CaTaNb2O8 (Cm)

This crystal was modelled from CaNb3O8 (Cm) by replacing 33.3% of the Nb by Ta in an ordered pattern.

Method
The geometry is from r2SCAN (VASP, 520 eV cutoff) under symmetry constraints. Values from the machine-learned potential MACE-MPA-0 follow a separate relaxation.

Computing times, on virtual CPUs of a shared Intel Xeon server
Method | k-points | One run
r2SCAN (VASP) | 9×9×5 | not given
r2SCAN (GPAW) | 9×9×5 | 26 min on 8 CPUs
mBEEF (VASP) | 9×9×5 | not given
MACE-MPA-0 | n/a | under 1 s on 1 CPU
PBEsol+DMFT (w2dynamics) | 10×10×6 | not given
One run is the wall time to compute the 12-atom cell from scratch, at fixed geometry with those k-points, plus any analysis of its bands, orbitals and charges, which differs between methods. DMFT's k-points and times are for primitive cells, which can have fewer atoms, and one run covers its bands and all the iterations of its loop.

The density of states is a broadened average over interpolated bands, and can be 20% or more from the value at the Fermi level itself.

Structure
data_CaTaNb2O8
_symmetry_space_group_name_H-M 'Cm'
_symmetry_Int_Tables_number 8
_cell_length_a 13.184
_cell_length_b 3.904
_cell_length_c 6.963
_cell_angle_alpha 90
_cell_angle_beta 105.39
_cell_angle_gamma 90
loop_
_atom_site_label
_atom_site_fract_x
_atom_site_fract_y
_atom_site_fract_z
O1 0.0692 0 0.3248
O2 0.1485 0 0.9114
O3 0.2471 0 0.6364
O4 0.3379 0 0.3029
O5 0.4226 0 0.9044
O6 0.5555 0 0.6139
O7 0.8135 0 0.0127
O8 0.9355 0 0.618
Ca1 0.9989 0 0.006
Ta1 0.0945 0 0.5892
Nb1 0.2955 0 0.0132
Nb2 0.386 0 0.585

Properties
Method | Formation energy (eV/atom) | Volume per atom (Å³) | Bulk modulus (GPa) | Density of states within 0.4 eV of E_F (states/eV per atom)
r2SCAN | −3.025 | 14.40 | n/a | 0.26
MACE-MPA-0 | −2.888 | 14.90 | 128 | n/a

It has no band gap in r2SCAN, and the states at the Fermi level are mainly Nb d. Dynamical mean-field theory (PBEsol+DMFT in w2dynamics; U = 3.1 eV and J = 0.48 eV on Nb d; a static U of 8 eV on O p) describes the paramagnet at 600 K. Such results depend on U and J, and some true Mott insulators stay metals. The paramagnet is a metal whose quasiparticles are damped, so its mass enhancement is rough. It has a mass enhancement of 1.6 and no large unscreened d moment.

Stability
At 0 K, MACE-MPA-0 finds no imaginary vibration in a supercell of 48 atoms. Its r2SCAN energy of mixing from CaNb3O8 and CaTa3O8 in the Cm structure is −5 meV/atom.